Monoclinic Fe2Ti3O8 from first principles

Fe2Ti3O8 was built from Cu2Ti3O8 (C2/m) by replacing Cu by Fe.

How was it computed?
The geometry is from r2SCAN (VASP, 520 eV cutoff) under symmetry constraints. Values from PBEsol (VASP) follow a separate relaxation.

Computing times, on virtual CPUs of a shared Intel Xeon server
Method | k-points | One run
r2SCAN (VASP) | 6×6×6 | not given
PBEsol (VASP) | 6×6×6 | not given
PBEsol+DMFT (w2dynamics) | 6×8×8 | 15 min on 16 CPUs
One run is the wall time to compute the 13-atom cell from scratch, at fixed geometry with those k-points, plus any analysis of its bands, orbitals and charges, which differs between methods. DMFT's k-points and times are for primitive cells, which can have fewer atoms, and one run covers its bands and all the iterations of its loop.

r2SCAN often misses the gap of magnetic compounds like this one. The density of states is a broadened average over interpolated bands, and can be 20% or more from the value at the Fermi level itself. The spins were started parallel, and another order may lie lower.

Where are the atoms?
The crystal is monoclinic (C2/m). Its primitive cell in extended XYZ format, in Å:
13
Lattice="4.6426 -2.971 0.2324 4.6426 2.971 0.2324 -0.6032 0 5.0443" pbc="T T T"
O 0.775 0 1.766
O 7.907 0 3.743
O 3.26 0 3.418
O 5.422 0 2.091
O 5.273 -1.594 4.524
O 3.409 1.594 0.985
O 3.409 -1.594 0.985
O 5.273 1.594 4.524
Ti 0 0 0
Ti 4.341 -1.427 2.755
Ti 4.341 1.427 2.755
Fe 2.095 0 5.057
Fe 6.587 0 0.452

What does the calculation predict?
Property | Method and value
Formation energy (eV/atom) | r2SCAN gives −2.707, PBEsol gives −2.433
Spin moment per atom (μB) | r2SCAN gives 0.62, PBEsol gives 0.62
Volume per atom (Å³) | r2SCAN gives 10.77, PBEsol gives 10.56
Density of states within 0.4 eV of E_F (states/eV per atom) | r2SCAN gives 0.21, PBEsol gives 0.49

It has no band gap in r2SCAN, and the states at the Fermi level are mainly Fe d and Ti d. The machine-learned potential SevenNet-l3i5 has no result, as it relaxes the crystal to another structure. Dynamical mean-field theory (PBEsol+DMFT in w2dynamics; U = 7.2 eV and J = 0.82 eV on Fe d; U = 4.6 eV and J = 0.57 eV on Ti d; a static U of 8 eV on O p) describes the paramagnet at 600 K. Such results depend on U and J, and a gap is typically 0.6 eV off. The paramagnet is an insulator, whose states are 90% Ti and Fe d just below the gap and 19% just above. It has a gap of about 1.1 eV and unscreened d moments of up to 3.8 μB.